Relaxed structures: LaAg2Al3

One point defect at a time was put into LaAg2Al3: Ag vacancy; Al-on-Ag antisite; Al interstitial. The perfect cell has 36 atoms. Its lattice was held, and the atoms relaxed.

A neutral Ag vacancy in LaAg2Al3 (P6/mmm), 36-atom cell, relaxed in r2SCAN:
{"group": "R32", "cell": {"a": 9.703, "c": 26.244}, "sites": [["Ag", "3b", 0, 0, 0.5], ["Ag", "6c", 0, 0, 0.1667], ["Ag", "6c", 0, 0, 0.3335], ["Ag", "9d", 0, 0.3379, 0], ["Ag", "9e", 0, 0.3352, 0.5], ["Al", "18f", 0.0001, 0.1644, 0.081], ["Al", "18f", 0.0013, 0.1675, 0.4168], ["Al", "18f", 0.0015, 0.1674, 0.2501], ["La", "9d", 0, 0.6759, 0], ["La", "9e", 0, 0.6659, 0.5]]}

A neutral Ag vacancy in LaAg2Al3 (P6/mmm), 36-atom cell, relaxed in PBEsol:
{"group": "R32", "cell": {"a": 9.637, "c": 26.03}, "sites": [["Ag", "3b", 0, 0, 0.5], ["Ag", "6c", 0, 0, 0.1664], ["Ag", "6c", 0, 0, 0.3335], ["Ag", "9d", 0, 0.3394, 0], ["Ag", "9e", 0, 0.3355, 0.5], ["Al", "18f", 0, 0.1642, 0.0805], ["Al", "18f", 0.0011, 0.1675, 0.4169], ["Al", "18f", 0.0013, 0.1672, 0.25], ["La", "9d", 0, 0.676, 0], ["La", "9e", 0, 0.666, 0.5]]}

A neutral Al-on-Ag antisite in LaAg2Al3 (P6/mmm), 36-atom cell, relaxed in r2SCAN:
{"group": "R32", "cell": {"a": 9.703, "c": 26.244}, "sites": [["Ag", "3b", 0, 0, 0.5], ["Ag", "6c", 0, 0, 0.1657], ["Ag", "6c", 0, 0, 0.3331], ["Ag", "9d", 0, 0.3419, 0], ["Ag", "9e", 0, 0.3334, 0.5], ["Al", "3a", 0, 0, 0], ["Al", "18f", 0, 0.1674, 0.9176], ["Al", "18f", 0.0019, 0.1673, 0.4167], ["Al", "18f", 0.002, 0.1672, 0.2496], ["La", "9d", 0, 0.6719, 0], ["La", "9e", 0, 0.6668, 0.5]]}

A neutral Al-on-Ag antisite in LaAg2Al3 (P6/mmm), 36-atom cell, relaxed in PBEsol:
{"group": "R32", "cell": {"a": 9.637, "c": 26.03}, "sites": [["Ag", "3b", 0, 0, 0.5], ["Ag", "6c", 0, 0, 0.1659], ["Ag", "6c", 0, 0, 0.3331], ["Ag", "9d", 0, 0.3414, 0], ["Ag", "9e", 0, 0.3331, 0.5], ["Al", "3a", 0, 0, 0], ["Al", "18f", 0, 0.1676, 0.9173], ["Al", "18f", 0.0022, 0.1674, 0.4167], ["Al", "18f", 0.0023, 0.1673, 0.2497], ["La", "9d", 0, 0.6717, 0], ["La", "9e", 0, 0.6666, 0.5]]}

A neutral Al interstitial in LaAg2Al3 (P6/mmm), 36-atom cell, relaxed in r2SCAN:
37
Lattice="8.4028 4.8514 0 8.4028 -4.8514 0 -5.6019 0 -8.7481" pbc="T T T"
La 2.8 -4.767 -8.681
Ag 5.639 -3.166 -8.678
Ag -0.019 -3.15 -8.674
Ag 8.391 -1.588 -8.652
Ag -2.785 -1.532 -8.677
Ag 2.798 -1.52 -8.698
La 5.599 0.083 -8.718
Ag 2.779 1.68 -8.677
Al 4.18 -2.358 -6.512
Al 1.4 -2.324 -6.526
Al 6.918 -2.211 -6.471
Al -2.843 0.09 -6.508
Al 2.855 0.091 -6.506
Al 8.4 0.102 -6.483
Ag 0.017 0.387 -6.507
Al 4.222 2.496 -6.502
Al 7.003 2.525 -6.5
Al 1.488 2.65 -6.486
Ag 5.552 -3.218 -4.325
Al 8.421 -1.578 -4.301
Ag 2.78 -1.535 -4.336
La 5.64 0.054 -4.323
La 11.163 0.064 -4.288
Ag 2.828 1.66 -4.324
Ag 8.409 1.767 -4.336
Ag 5.605 3.326 -4.322
La -0.009 0.059 -3.758
Al 4.175 -2.394 -2.164
Al 8.439 0.078 -2.175
Al 7.002 -2.378 -2.145
Al 9.823 -2.338 -2.11
Al 2.799 0.068 -2.13
Al 13.978 0.061 -2.084
Al 4.196 2.506 -2.147
Al 6.999 2.494 -2.119
Al 9.811 2.477 -2.1
La 5.609 0.016 -0.511

A neutral Al interstitial in LaAg2Al3 (P6/mmm), 36-atom cell, relaxed in PBEsol:
37
Lattice="8.3458 4.8185 0 8.3458 -4.8185 0 -5.5639 0 -8.6766" pbc="T T T"
La 5.556 0.079 -8.653
La 2.785 -4.737 -8.624
Ag 5.605 -3.153 -8.608
Ag -0.022 -3.136 -8.6
Ag 8.332 -1.605 -8.575
Ag -2.764 -1.526 -8.605
Ag 2.78 -1.511 -8.625
Ag 2.756 1.657 -8.607
Al 4.129 -2.362 -6.458
Al 1.381 -2.295 -6.473
Al -2.804 0.092 -6.455
Al 2.819 0.092 -6.451
Ag 0.022 0.579 -6.454
Al 6.809 -2.117 -6.427
Al 8.343 0.111 -6.43
Al 4.216 2.46 -6.449
Al 6.963 2.518 -6.444
Al 1.544 2.718 -6.444
Ag 5.522 -3.202 -4.289
Al 8.366 -1.602 -4.282
Ag 2.76 -1.53 -4.301
La 5.599 0.051 -4.275
Ag 2.8 1.646 -4.289
Ag 8.353 1.746 -4.301
Ag 5.566 3.302 -4.285
La 11.089 0.062 -4.248
La -0.011 0.022 -3.751
Al 8.377 0.062 -2.163
Al 4.144 -2.394 -2.149
Al 6.958 -2.385 -2.125
Al 9.754 -2.34 -2.087
Al 13.884 0.044 -2.058
Al 2.781 0.055 -2.114
Al 9.743 2.449 -2.078
Al 4.171 2.47 -2.131
Al 6.947 2.458 -2.099
La 5.571 -0.019 -0.48
